Relaxed structures: CaZn2AlSi

One point defect at a time was put into CaZn2AlSi: Zn-on-Al antisite; Zn-on-Si antisite; Ca vacancy. The perfect cell has 25 atoms. Its lattice was held, and the atoms relaxed.

CaZn2AlSi (I-4m2), relaxed in PBEsol:
{"group": "I-4m2", "cell": {"a": 3.994, "c": 11.173}, "sites": [["Al", "2d", 0, 0.5, 0.75], ["Ca", "2a", 0, 0, 0], ["Si", "2c", 0, 0.5, 0.25], ["Zn", "4e", 0, 0, 0.3918]]}

A neutral Zn-on-Al antisite in CaZn2AlSi (I-4m2), 25-atom cell, relaxed in r2SCAN:
{"group": "I-4", "cell": {"a": 8.986, "c": 11.221}, "sites": [["Al", "8g", 0.0995, 0.7, 0.4997], ["Ca", "2c", 0, 0.5, 0.25], ["Ca", "8g", 0.1004, 0.2003, 0.7512], ["Si", "2b", 0, 0, 0.5], ["Si", "8g", 0.1001, 0.6999, 0], ["Zn", "2a", 0, 0, 0], ["Zn", "4f", 0, 0.5, 0.6411], ["Zn", "8g", 0.0992, 0.1981, 0.1397], ["Zn", "8g", 0.0997, 0.1996, 0.3581]]}

A neutral Zn-on-Al antisite in CaZn2AlSi (I-4m2), 25-atom cell, relaxed in PBEsol:
{"group": "I-4", "cell": {"a": 8.931, "c": 11.173}, "sites": [["Al", "8g", 0.0997, 0.7, 0.4995], ["Ca", "2c", 0, 0.5, 0.25], ["Ca", "8g", 0.1005, 0.2004, 0.7509], ["Si", "2b", 0, 0, 0.5], ["Si", "8g", 0.1, 0.7004, 0], ["Zn", "2a", 0, 0, 0], ["Zn", "4f", 0, 0.5, 0.6416], ["Zn", "8g", 0.0988, 0.1976, 0.1403], ["Zn", "8g", 0.0998, 0.1996, 0.3575]]}

A neutral Zn-on-Si antisite in CaZn2AlSi (I-4m2), 25-atom cell, relaxed in r2SCAN:
{"group": "I-4", "cell": {"a": 8.986, "c": 11.221}, "sites": [["Al", "2b", 0, 0, 0.5], ["Al", "8g", 0.0965, 0.7064, 0.001], ["Ca", "2d", 0, 0.5, 0.75], ["Ca", "8g", 0.0987, 0.1984, 0.251], ["Si", "8g", 0.0979, 0.6987, 0.5016], ["Zn", "2a", 0, 0, 0], ["Zn", "4f", 0, 0.5, 0.1406], ["Zn", "8g", 0.1018, 0.2025, 0.8563], ["Zn", "8g", 0.1035, 0.2018, 0.6389]]}

A neutral Zn-on-Si antisite in CaZn2AlSi (I-4m2), 25-atom cell, relaxed in PBEsol:
{"group": "I-4", "cell": {"a": 8.931, "c": 11.173}, "sites": [["Al", "2b", 0, 0, 0.5], ["Al", "8g", 0.0967, 0.7063, 0.0011], ["Ca", "2d", 0, 0.5, 0.75], ["Ca", "8g", 0.0988, 0.1985, 0.2513], ["Si", "8g", 0.0979, 0.6986, 0.5016], ["Zn", "2a", 0, 0, 0], ["Zn", "4f", 0, 0.5, 0.1413], ["Zn", "8g", 0.1013, 0.2021, 0.8558], ["Zn", "8g", 0.1036, 0.2018, 0.6395]]}

A neutral Ca vacancy in CaZn2AlSi (I-4m2), 25-atom cell, relaxed in r2SCAN:
{"group": "I-4", "cell": {"a": 8.986, "c": 11.221}, "sites": [["Al", "2c", 0, 0.5, 0.25], ["Al", "8g", 0.1006, 0.2008, 0.752], ["Ca", "8g", 0.0969, 0.6974, 0.9989], ["Si", "2d", 0, 0.5, 0.75], ["Si", "8g", 0.1009, 0.2016, 0.2471], ["Zn", "4e", 0, 0, 0.1081], ["Zn", "8g", 0.0964, 0.7079, 0.3925], ["Zn", "8g", 0.0981, 0.7106, 0.6069]]}

A neutral Ca vacancy in CaZn2AlSi (I-4m2), 25-atom cell, relaxed in PBEsol:
{"group": "I-4", "cell": {"a": 8.931, "c": 11.173}, "sites": [["Al", "2d", 0, 0.5, 0.75], ["Al", "8g", 0.1011, 0.2017, 0.2532], ["Ca", "8g", 0.0963, 0.6974, 0.4988], ["Si", "2c", 0, 0.5, 0.25], ["Si", "8g", 0.1009, 0.2018, 0.7463], ["Zn", "4e", 0, 0, 0.3925], ["Zn", "8g", 0.0958, 0.709, 0.8927], ["Zn", "8g", 0.0973, 0.7121, 0.1064]]}
